Ru2GeSi (P21/m)

This crystal was modelled from Ni2GeSi (P21/m; itself made from NiGe by substitution) by replacing Ni by Ru.

How was it computed?
GPAW relaxed the cell in PBE, with GPAW's PBE PAW data sets, plane waves to 600 eV, Gaussian smearing of 0.1 eV. That geometry also served for MS2 (VASP). A copy was also relaxed with the machine-learned potential MACE-MPA-0.

Computing times, on virtual CPUs of a shared server
Method | k-points | One run
PBE (GPAW) | 7×11×6 | 2.9 min on 6 CPUs
MS2 (VASP) | 7×11×6 | not given
MACE-MPA-0 | n/a | under 1 s on 1 CPU
One run is the wall time to compute the 8-atom cell from scratch, at fixed geometry with those k-points, plus any analysis of its bands, orbitals and charges, which differs between methods.

The cell's proportions changed by 27% as it relaxed. The density of states is a broadened average over interpolated bands, and can be 20% or more from the value at the Fermi level itself.

Where are the atoms?
The crystal is monoclinic (P21/m). Its primitive cell in fractional coordinates:
a, b, c = 5.861, 3.025, 6.48 Å; α, β, γ = 90°, 89.44°, 90°
Si 0.1835 0.25 0.4471
Si 0.8165 0.75 0.5529
Ru 0.5113 0.25 0.6869
Ru 0.4887 0.75 0.3131
Ru 0.0075 0.25 0.7921
Ru 0.9925 0.75 0.2079
Ge 0.6917 0.25 0.0535
Ge 0.3083 0.75 0.9465

What does the calculation predict?
Formation energy (eV/atom): PBE gives −0.373, MACE-MPA-0 gives −0.442
Volume per atom (Å³): PBE gives 14.36, MACE-MPA-0 gives 14.41
Bulk modulus (GPa): MACE-MPA-0 gives 194
Density of states at E_F (states/eV per atom): PBE gives 0.74, MS2 gives 0.67

It has no band gap in PBE, and the states at the Fermi level are mainly Ru d.

What is known of its stability?
At 0 K, MACE-MPA-0 finds no imaginary vibration in a supercell of 16 atoms.